Crystal record: IrCu2 (Immm)

This crystal was modelled from IrAl2 (Immm) by replacing Al by Cu.

Structure relaxed by r2SCAN in our DFT code. Relaxed separately: the hybrid HSE06 (our DFT code).

Computing times, on virtual CPUs of a shared AMD EPYC server
Method | k-points | One run
r2SCAN (our DFT code) | 12×12×12 | 39 s on 1 CPU
r2SCAN+SOC (our DFT code) | 12×12×12 | 74 s on 1 CPU
r2SCAN-L (VASP) | 12×12×12 | not given
HSE06 (our DFT code) | 10×10×10 | 30 s on 4 CPUs
One run is the wall time to compute the 3-atom cell from scratch, at fixed geometry with those k-points, plus any analysis of its bands, orbitals and charges, which differs between methods.

The plasma energy is the unscreened one, from the bands' slopes on the Fermi surface, which was sampled on a fine grid of its own, and not on the k-mesh. It is not the plasmon's energy, which is shifted by transitions between bands. Among metals that have been measured, Drude fits to optical data mostly come within 10% of such values for simple and noble metals. They are up to about 40% lower for transition metals and their compounds, and lower still for strongly correlated ones. The mean over directions is a root mean square. Spin-orbit coupling can matter with Ir: in tests on metals with 5d elements, it lowered the plasma energy by 5% typically and 17% at most. The resistivity is only the part that phonons cause in a perfect, ordered crystal, by the Boltzmann equation with harmonic phonons and no thermal expansion. In tests, half of 74 compounds measured 1.1 to 2 times r2SCAN's value, or 1.2 to 2.1 times PBEsol's, in part from their defects. A quarter measured more, carbides often several times as much, and a few about a third less than was computed. Spin-orbit coupling is left out, and can matter with Ir: in tests with Ta, W, Re, Ir and Pt, leaving it out put the resistivity 4 to 36% low. The mean over directions is the inverse of the mean conductivity, and is near a polycrystal's value. HSE06 tends to make a metal's bands too wide and its moments too large, so a GGA is often nearer to measurement.

The crystal is orthorhombic (Immm). Its primitive cell in extended XYZ format, in Å:
3
Lattice="-2.5376 0 0 0 3.7764 0 1.2688 -1.8882 -3.9497" pbc="T T T"
Cu -1.269 1.888 -1.324
Cu 0 0 -2.626
Ir 0 0 0

At 0 K, r2SCAN finds no imaginary vibration in a supercell of 375 atoms. In r2SCAN it is unstable against its elements.

Property | r2SCAN | HSE06
Formation energy (eV/atom) | 0.159 | 0.187
Volume per atom (Å³) | 12.62 | 12.84
Resistivity from phonons at 300 K (mean over directions), in μΩ cm | 7.1 | n/a
Drude plasma energy (mean over directions), in eV | 6.30 | n/a

It has no band gap in r2SCAN, and the states at the Fermi level are mainly Ir d and Cu d. It has none in HSE06 either.